Relaxed structures: HfSnO4

Films of HfSnO4 with (010) faces were cut to different thicknesses. Each has the bulk's composition, and bare surfaces. Indices refer to the conventional cell of the ordered crystal (P21/m). The in-plane lattice was held at the bulk's, and all atoms relaxed.

HfSnO4 (P21/m), relaxed in PBE (VASP):
{"group": "P2_1/m", "cell": {"a": 6.059, "b": 3.481, "c": 7.307, "beta": 111.11}, "sites": [["Hf", "2e", 0.4709, 0.75, 0.206], ["O", "2e", 0.0973, 0.75, 0.1783], ["O", "2e", 0.1694, 0.25, 0.5978], ["O", "2e", 0.3324, 0.75, 0.9017], ["O", "2e", 0.4095, 0.25, 0.3213], ["Sn", "2e", 0.0217, 0.25, 0.2943]]}

HfSnO4 (P21/m), relaxed in PBEsol (CP2K):
{"group": "P2_1/m", "cell": {"a": 6.148, "b": 3.452, "c": 7.069, "beta": 110.86}, "sites": [["Hf", "2e", 0.4781, 0.75, 0.2147], ["O", "2e", 0.1043, 0.75, 0.1715], ["O", "2e", 0.1672, 0.25, 0.5993], ["O", "2e", 0.3382, 0.75, 0.9047], ["O", "2e", 0.4166, 0.25, 0.3285], ["Sn", "2e", 0.0149, 0.25, 0.2844]]}

The (010) surface of HfSnO4 (P21/m), 3.5 Å film, relaxed in PBE (VASP):
12
Lattice="7.3068 -0.0001 0 -2.1824 5.6519 0 0 0 14.7404" pbc="T T F"
O 1.594 1.281 5.97
O 4.122 4.11 6.138
O 5.996 1.67 6.701
O 1.268 4.497 6.682
Hf 0.498 2.538 7.01
Sn 3.027 5.48 7.165
Sn 2.097 0.172 7.575
Hf 4.626 3.114 7.73
O -0.872 3.982 8.04
O 3.856 1.155 8.058
O 1.002 1.542 8.603
O 3.531 4.371 8.771

The (010) surface of HfSnO4 (P21/m), 3.5 Å film, relaxed in PBEsol (CP2K):
12
Lattice="7.0671 -0.05 0 -2.1495 5.7612 0 0 0 14.7404" pbc="T T F"
O 1.622 1.402 6.026
O 4.061 4.197 6.14
O 5.793 1.704 6.655
O 1.17 4.582 6.655
Hf 0.499 2.604 7.039
Sn 2.94 5.567 7.147
Sn 1.978 0.144 7.593
Hf 4.419 3.107 7.701
O 3.747 1.129 8.085
O -0.876 4.008 8.085
O 0.856 1.515 8.601
O 3.295 4.309 8.714

The (010) surface of HfSnO4 (P21/m), 5.2 Å film, relaxed in PBE (VASP):
18
Lattice="7.3068 -0.0001 0 -2.1824 5.6519 0 0 0 16.4808" pbc="T T F"
O 1.214 4.414 5.999
O 1.232 0.87 6.389
O 5.803 1.706 6.545
O 3.792 3.535 6.492
Hf 0.405 2.672 6.583
Sn 2.941 5.377 6.639
Sn 1.722 0.256 8.24
O 3.833 0.61 8.24
O 1.498 2.577 8.24
Hf 4.585 2.984 8.24
O -0.727 3.76 8.24
O 4.31 5.226 8.24
Sn 2.941 5.377 9.842
O 5.803 1.706 9.936
Hf 0.405 2.672 9.898
O 3.792 3.535 9.989
O 1.232 0.87 10.092
O 1.214 4.414 10.482

The (010) surface of HfSnO4 (P21/m), 5.2 Å film, relaxed in PBEsol (CP2K):
18
Lattice="7.0671 -0.05 0 -2.1495 5.7612 0 0 0 16.4808" pbc="T T F"
O 1.081 4.483 5.984
O 1.203 0.95 6.439
O 3.668 3.587 6.485
O 5.586 1.703 6.618
Hf 0.423 2.737 6.639
Sn 2.817 5.454 6.625
Sn 1.535 0.104 8.24
O 3.674 0.54 8.24
O 1.583 2.784 8.24
Hf 4.288 2.918 8.24
O -0.744 3.719 8.24
O 4.233 5.232 8.24
Hf 0.423 2.737 9.842
O 5.586 1.703 9.862
Sn 2.817 5.454 9.855
O 1.203 0.95 10.041
O 3.668 3.587 9.996
O 1.081 4.483 10.497

The (010) surface of HfSnO4 (P21/m), 7.0 Å film, relaxed in PBE (VASP):
24
Lattice="7.3068 -0.0001 0 -2.1824 5.6519 0 0 0 18.2213" pbc="T T F"
O 1.125 1.487 5.958
O 3.749 4.491 6.025
O 5.653 2.204 6.408
O 0.935 4.948 6.418
Sn 4.861 0.34 6.719
Hf 0.18 3.042 6.678
Sn 1.794 0.579 7.627
O 3.537 1.626 7.648
Hf 4.34 3.52 7.672
O -1.168 4.36 7.756
O 0.75 2.347 8.433
O 3.259 5.154 8.498
O 1.865 0.498 9.723
O 4.375 3.305 9.788
O 6.292 1.292 10.465
Hf 0.784 2.132 10.549
O 1.587 4.026 10.573
Sn 3.33 5.073 10.594
Hf 4.944 2.61 11.543
Sn 0.263 5.312 11.502
O 4.19 0.704 11.804
O -0.529 3.448 11.814
O 1.375 1.16 12.196
O 4 4.165 12.263
